Relaxed structures: Sn

Films of Sn with (0001) faces were cut to different thicknesses. Hydrogen caps every broken bond. The in-plane lattice was held at the bulk's, and all atoms relaxed.

The (0001) surface of Sn (P63/mmc), 3.8 Å film, hydrogen-capped, relaxed in PBE (VASP):
4
Lattice="4.6993 0 0 -2.3496 4.0697 0 0 0 17.4572" pbc="T T F"
H 2.35 1.357 6.577
Sn 2.35 1.357 8.313
Sn 0 0 9.144
H 0 0 10.88

The (0001) surface of Sn (P63/mmc), 7.7 Å film, hydrogen-capped, relaxed in PBE (VASP):
6
Lattice="4.6993 0 0 -2.3496 4.0697 0 0 0 21.2859" pbc="T T F"
H 2.35 1.357 6.576
Sn 2.35 1.357 8.318
Sn 0 0 9.218
Sn 0 0 12.068
Sn 0 2.713 12.968
H 0 2.713 14.71

The (0001) surface of Sn (P63/mmc), 15.4 Å film, hydrogen-capped, relaxed in PBE (VASP):
10
Lattice="4.6993 0 0 -2.3496 4.0697 0 0 0 28.968" pbc="T T F"
H 2.35 1.357 6.568
Sn 2.35 1.357 8.312
Sn 0 0 9.216
Sn 0 0 12.077
Sn 0 2.713 13.039
Sn 0 2.713 15.929
Sn 0 0 16.891
Sn 0 0 19.752
Sn 2.35 1.357 20.656
H 2.35 1.357 22.4
